Relaxed structures: AgVF6

In AgVF6, one Ag atom in 4 was replaced by Au or Hg. All runs used one cell of 32 atoms, in which the atoms and the lattice relaxed.

AgVF6 (R-3), relaxed in r2SCAN+rVV10:
{"group": "R-3", "cell": {"a": 5.036, "c": 14.351}, "sites": [["Ag", "3a", 0, 0, 0], ["F", "18f", 0.0283, 0.3954, 0.0944], ["V", "3b", 0, 0, 0.5]]}

AgVF6 (R-3), relaxed in HSEsol:
{"group": "R-3", "cell": {"a": 5.497, "c": 14.611}, "sites": [["Ag", "3a", 0, 0, 0], ["F", "18f", 0.0302, 0.2755, 0.5697], ["V", "3b", 0, 0, 0.5]]}

AgVF6 (R-3), relaxed in HSE06 (doubtful: it relaxed to a cell whose proportions differ from the given one's by over 8%):
{"group": "R-3", "cell": {"a": 5.764, "c": 14.679}, "sites": [["Ag", "3a", 0, 0, 0], ["F", "18f", 0.0511, 0.2727, 0.5697], ["V", "3b", 0, 0, 0.5]]}

Au substituting for Ag in AgVF6 (R-3), 1 in 4, relaxed in r2SCAN (doubtful):
{"group": "R-3", "cell": {"a": 10.276, "c": 14.58}, "sites": [["Ag", "9e", 0, 0.5, 0], ["Au", "3a", 0, 0, 0], ["F", "18f", 0.0094, 0.8629, 0.5712], ["F", "18f", 0.0103, 0.3644, 0.5722], ["F", "18f", 0.0181, 0.822, 0.9043], ["F", "18f", 0.0293, 0.1865, 0.7626], ["V", "3b", 0, 0, 0.5], ["V", "9d", 0, 0.5, 0.5]]}

Au substituting for Ag in AgVF6 (R-3), 1 in 4, relaxed in PBEsol:
{"group": "R-3", "cell": {"a": 10.584, "c": 14.448}, "sites": [["Ag", "9e", 0, 0.5, 0], ["Au", "3a", 0, 0, 0], ["F", "18f", 0.0018, 0.6382, 0.4273], ["F", "18f", 0.0026, 0.1394, 0.4283], ["F", "18f", 0.0269, 0.1958, 0.7622], ["F", "18f", 0.0277, 0.8338, 0.9052], ["V", "3b", 0, 0, 0.5], ["V", "9d", 0, 0.5, 0.5]]}

Au substituting for Ag in AgVF6 (R-3), 1 in 4, relaxed in r2SCAN+rVV10:
{"group": "R-3", "cell": {"a": 10.077, "c": 14.328}, "sites": [["Ag", "9e", 0, 0.5, 0], ["Au", "3a", 0, 0, 0], ["F", "18f", 0.0126, 0.8144, 0.9058], ["F", "18f", 0.0146, 0.3157, 0.9066], ["F", "18f", 0.017, 0.8645, 0.5724], ["F", "18f", 0.0309, 0.1802, 0.7615], ["V", "3b", 0, 0, 0.5], ["V", "9d", 0, 0.5, 0.5]]}

Au substituting for Ag in AgVF6 (R-3), 1 in 4, relaxed in HSEsol:
{"group": "R-3", "cell": {"a": 10.898, "c": 14.619}, "sites": [["Ag", "9e", 0, 0.5, 0], ["Au", "3a", 0, 0, 0], ["F", "18f", 0.0093, 0.6342, 0.428], ["F", "18f", 0.0122, 0.1377, 0.4304], ["F", "18f", 0.0282, 0.2074, 0.7643], ["F", "18f", 0.0371, 0.8415, 0.9014], ["V", "3b", 0, 0, 0.5], ["V", "9d", 0, 0.5, 0.5]]}

Au substituting for Ag in AgVF6 (R-3), 1 in 4, relaxed in HSE06 (doubtful: it relaxed to a cell whose proportions differ from the given one's by over 8%):
{"group": "R-3", "cell": {"a": 11.445, "c": 14.723}, "sites": [["Ag", "9e", 0, 0.5, 0], ["Au", "3a", 0, 0, 0], ["F", "18f", 0.0205, 0.6327, 0.4277], ["F", "18f", 0.0236, 0.1365, 0.4305], ["F", "18f", 0.0288, 0.219, 0.7654], ["F", "18f", 0.049, 0.8516, 0.9015], ["V", "3b", 0, 0, 0.5], ["V", "9d", 0, 0.5, 0.5]]}

Hg substituting for Ag in AgVF6 (R-3), 1 in 4, spin-polarized, relaxed in r2SCAN (doubtful):
{"group": "R-3", "cell": {"a": 10.27, "c": 14.538}, "sites": [["Ag", "9e", 0, 0.5, 0], ["F", "18f", 0.009, 0.3621, 0.5713], ["F", "18f", 0.0113, 0.8639, 0.5714], ["F", "18f", 0.0176, 0.8262, 0.9069], ["F", "18f", 0.0303, 0.1875, 0.7614], ["Hg", "3a", 0, 0, 0], ["V", "3b", 0, 0, 0.5], ["V", "9d", 0, 0.5, 0.5]]}

Hg substituting for Ag in AgVF6 (R-3), 1 in 4, spin-polarized, relaxed in PBEsol:
{"group": "R-3", "cell": {"a": 10.549, "c": 14.459}, "sites": [["Ag", "9e", 0, 0.5, 0], ["F", "18f", 0.0008, 0.6381, 0.4271], ["F", "18f", 0.0009, 0.1391, 0.4283], ["F", "18f", 0.0246, 0.8346, 0.9059], ["F", "18f", 0.0275, 0.1961, 0.7616], ["Hg", "3a", 0, 0, 0], ["V", "3b", 0, 0, 0.5], ["V", "9d", 0, 0.5, 0.5]]}

Hg substituting for Ag in AgVF6 (R-3), 1 in 4, spin-polarized, relaxed in r2SCAN+rVV10:
{"group": "R-3", "cell": {"a": 10.068, "c": 14.356}, "sites": [["Ag", "9e", 0, 0.5, 0], ["F", "18f", 0.0112, 0.8183, 0.9073], ["F", "18f", 0.0143, 0.3169, 0.9061], ["F", "18f", 0.0181, 0.865, 0.5722], ["F", "18f", 0.0311, 0.1815, 0.7607], ["Hg", "3a", 0, 0, 0], ["V", "3b", 0, 0, 0.5], ["V", "9d", 0, 0.5, 0.5]]}
